Relaxed structures: AgCuF3

Films of AgCuF3 with (001) faces were cut to different thicknesses. Each has the bulk's composition, and bare surfaces. The in-plane lattice was held at the bulk's, and all atoms relaxed.

AgCuF3 (Pnma), spin-polarized, relaxed in r2SCAN (doubtful: it relaxed to a cell whose proportions differ from the given one's by over 8%):
{"group": "Pnma", "cell": {"a": 5.682, "b": 7.581, "c": 5.749}, "sites": [["Ag", "4c", 0.0322, 0.25, 0.4914], ["Cu", "4a", 0, 0, 0], ["F", "4c", 0.0214, 0.75, 0.0896], ["F", "8d", 0.2412, 0.5466, 0.6971]]}

The (001) surface of AgCuF3 (Pnma), 5.5 Å film, spin-polarized, relaxed in PBEsol:
20
Lattice="5.5425 0 0 0 7.8864 0 0 0 18.081" pbc="T T F"
F 4.448 0.001 6.783
F 4.448 3.943 6.783
Cu 2.824 0 7.624
F 2.776 1.972 7.613
Cu 2.824 3.943 7.624
F 2.776 5.915 7.612
Ag 5.436 1.972 7.676
Ag 5.435 5.915 7.675
F 1.145 -0.001 8.378
F 1.145 3.944 8.378
F 3.916 -0.001 9.703
F 3.916 3.944 9.703
Ag 2.664 1.972 10.405
Ag 2.663 5.915 10.406
Cu 0.053 0 10.457
F 0.004 1.972 10.468
Cu 0.053 3.943 10.457
F 0.005 5.915 10.469
F 1.676 0.001 11.298
F 1.676 3.943 11.298

The (001) surface of AgCuF3 (Pnma), 5.5 Å film, spin-polarized, relaxed in r2SCAN (doubtful):
20
Lattice="5.6783 0 0 0 7.5816 0 0 0 18.081" pbc="T T F"
F 4.532 0.082 6.757
F 4.532 3.708 6.757
F 2.727 5.686 7.145
Ag 5.59 5.686 7.413
Cu 2.905 3.836 7.637
Cu 2.905 7.537 7.637
Ag 0.013 1.895 7.706
F 2.734 1.895 7.774
F 1.227 3.946 8.494
F 1.227 7.426 8.494
F 4.066 3.946 9.587
F 4.066 7.426 9.587
F 5.574 1.895 10.307
Ag 2.852 1.895 10.375
Cu 0.066 3.836 10.444
Cu 0.066 7.537 10.444
Ag 2.751 5.686 10.668
F 5.566 5.686 10.936
F 1.693 0.082 11.324
F 1.693 3.708 11.324

The (001) surface of AgCuF3 (Pnma), 8.3 Å film, spin-polarized, relaxed in PBEsol:
30
Lattice="5.5425 0 0 0 7.8864 0 0 0 20.8427" pbc="T T F"
F 4.233 0.011 6.752
F 4.233 3.933 6.752
F 2.522 5.915 7.523
F 2.542 1.972 7.605
Ag 5.221 1.972 7.632
Cu 2.61 3.958 7.614
Cu 2.61 7.872 7.614
Ag 5.182 5.915 7.697
F 0.958 3.955 8.448
F 0.958 7.875 8.448
F 3.87 4.135 9.557
F 3.87 7.694 9.557
Ag 2.836 1.972 10.233
F 5.346 1.972 10.285
Cu 0 0 10.421
Cu 0 3.943 10.421
F 0.196 5.915 10.558
Ag 2.707 5.915 10.61
F 1.672 0.192 11.286
F 1.672 3.751 11.286
F 4.585 0.012 12.395
F 4.585 3.931 12.395
Ag 0.361 1.972 13.146
Cu 2.932 0.015 13.229
Cu 2.932 3.928 13.229
Ag 0.321 5.915 13.211
F 3 5.915 13.237
F 3.02 1.972 13.32
F 1.31 3.954 14.091
F 1.31 7.876 14.091

The (001) surface of AgCuF3 (Pnma), 8.3 Å film, spin-polarized, relaxed in r2SCAN (doubtful):
30
Lattice="5.6783 0 0 0 7.5816 0 0 0 20.8427" pbc="T T F"
F 4.558 3.838 6.655
F 4.558 7.534 6.655
F 2.548 5.686 7.131
Ag 5.648 1.895 7.494
Cu 2.932 3.845 7.542
Cu 2.932 7.527 7.542
Ag 5.67 5.686 7.591
F 3.013 1.895 7.667
F 1.285 0.04 8.464
F 1.285 3.75 8.464
F 4.093 4.11 9.45
F 4.093 7.262 9.45
Ag 2.868 1.895 10.162
F 5.341 1.895 10.197
Cu 0 0 10.421
Cu 0 3.791 10.421
F 0.338 5.686 10.646
Ag 2.811 5.686 10.681
F 1.585 0.32 11.393
F 1.585 3.471 11.393
F 4.394 3.831 12.379
F 4.394 7.541 12.379
F 2.666 5.686 13.176
Cu 2.746 0.054 13.301
Ag 0.008 1.895 13.252
Cu 2.746 3.736 13.301
Ag 0.03 5.686 13.349
F 3.13 1.895 13.712
F 1.121 0.047 14.187
F 1.121 3.743 14.187

The (001) surface of AgCuF3 (Pnma), 11.0 Å film, spin-polarized, relaxed in PBEsol:
40
Lattice="5.5425 0 0 0 7.8864 0 0 0 23.6044" pbc="T T F"
F 4.35 0.033 6.727
F 4.35 3.91 6.727
F 2.677 5.915 7.503
F 2.624 1.972 7.607
Ag 5.353 1.972 7.636
Cu 2.73 3.951 7.599
Cu 2.73 7.878 7.599
Ag 5.293 5.915 7.653
F 1.089 4.005 8.461
F 1.089 7.825 8.461
F 3.964 4.065 9.517
F 3.964 7.764 9.517
F 0.03 1.972 10.233
Ag 2.947 1.972 10.307
Cu 0.095 0.006 10.418
Cu 0.095 3.937 10.418
Ag 2.768 5.915 10.412
F 0.197 5.915 10.566
F 1.767 0.136 11.33
F 1.767 3.807 11.33
F 4.539 0.136 12.274
F 4.539 3.807 12.274
F 2.968 5.915 13.038
Cu 2.866 0.006 13.186
Cu 2.866 3.937 13.186
Ag 5.539 5.915 13.192
Ag 0.176 1.972 13.297
F 2.802 1.972 13.372
F 1.193 4.065 14.087
F 1.193 7.764 14.087
F 3.861 4.005 15.144
F 3.861 7.825 15.144
Ag 2.582 1.972 15.968
F 5.396 1.972 15.998
Cu 5.501 3.951 16.006
Ag 2.522 5.915 15.952
Cu 5.501 7.878 16.006
F 5.449 5.915 16.101
F 1.579 0.033 16.878
F 1.579 3.91 16.878

The (001) surface of AgCuF3 (Pnma), 11.0 Å film, spin-polarized, relaxed in r2SCAN (doubtful):
40
Lattice="5.6783 0 0 0 7.5816 0 0 0 23.6044" pbc="T T F"
F 4.545 0.083 6.614
F 4.545 3.708 6.614
F 2.714 5.686 6.978
Ag 5.587 5.686 7.372
Ag 0.098 1.895 7.464
Cu 2.922 3.841 7.505
Cu 2.922 7.531 7.505
F 2.759 1.895 7.689
F 1.285 3.97 8.445
F 1.285 7.402 8.445
F 4.073 4.07 9.396
F 4.073 7.302 9.396
F 5.512 1.895 9.946
Ag 2.975 1.895 10.281
Ag 2.59 5.686 10.33
Cu 5.662 0.005 10.375
Cu 5.662 3.786 10.375
F 0.132 5.686 10.787
F 1.56 0.291 11.371
F 1.56 3.5 11.371
F 4.399 0.291 12.233
F 4.399 3.5 12.233
F 2.971 5.686 12.818
Cu 2.823 0.005 13.23
Cu 2.823 3.786 13.23
Ag 0.135 1.895 13.324
Ag 5.429 5.686 13.274
F 2.673 1.895 13.659
F 1.234 4.07 14.208
F 1.234 7.302 14.208
F 4.124 3.97 15.159
F 4.124 7.402 15.159
F 5.598 1.895 15.915
Ag 2.937 1.895 16.14
Cu 0.082 3.841 16.1
Cu 0.082 7.531 16.1
Ag 2.748 5.686 16.233
F 5.553 5.686 16.626
F 1.706 0.083 16.99
F 1.706 3.708 16.99
